Crystal record: Ti3CdN (Pm-3m)

This crystal was derived from Ni3CdN (Pm-3m) by replacing Ni by Ti.

Structure relaxed by PBEsol in a DFT program. Relaxed separately: the machine-learned potential PET-OMat-S.

Computing times, on virtual CPUs of a shared Intel Xeon (Granite Rapids) server
Method | k-points | One run
PBEsol | 10×10×10 | 23 s on 1 CPU
PET-OMat-S | n/a | under 1 s on 1 CPU
One run is the wall time to compute the 5-atom cell from scratch, at fixed geometry with those k-points, plus any analysis of its bands, orbitals and charges, which differs between methods.

The plasma energy is the unscreened one, from the bands' slopes on the Fermi surface, which was sampled on a fine grid of its own, and not on the k-mesh. It is not the plasmon's energy, which is shifted by transitions between bands. Among metals that have been measured, Drude fits to optical data mostly come within 10% of such values for simple and noble metals. They are up to about 40% lower for transition metals and their compounds, and lower still for strongly correlated ones. The product ρλ of resistivity and mean free path follows from the Fermi surface alone, which was sampled on a fine grid of its own, and not on the k-mesh. It assumes one mean free path λ for all electrons, and gives neither ρ nor λ by itself. The smaller it is, the less resistivity a thin film's or wire's surfaces add. As a guide to real films it is rough: among metals that have been measured, fits to resistivity against thickness match it for some, and are larger for most, at times tenfold.

{"space_group": "Pm-3m (No. 221)", "abc_angstrom": [4.135, 4.135, 4.135], "angles": [90, 90, 90], "sites": [["N", "1b", 0.5, 0.5, 0.5], ["Ti", "3c", 0, 0.5, 0.5], ["Cd", "1a", 0, 0, 0]]}

Method | Formation energy (eV/atom) | Volume per atom (Å³) | Drude plasma energy (mean over directions), in eV | Resistivity times mean free path, ρλ (mean over directions), in 10⁻¹⁶ Ω m²
PBEsol | −0.928 | 14.14 | 2.90 | 13.0
PET-OMat-S | −0.839 | 14.69 | n/a | n/a

It has no band gap in PBEsol, and the states at the Fermi level are mainly Ti d.

At 0 K, PBEsol finds no imaginary vibration in a supercell of 135 atoms.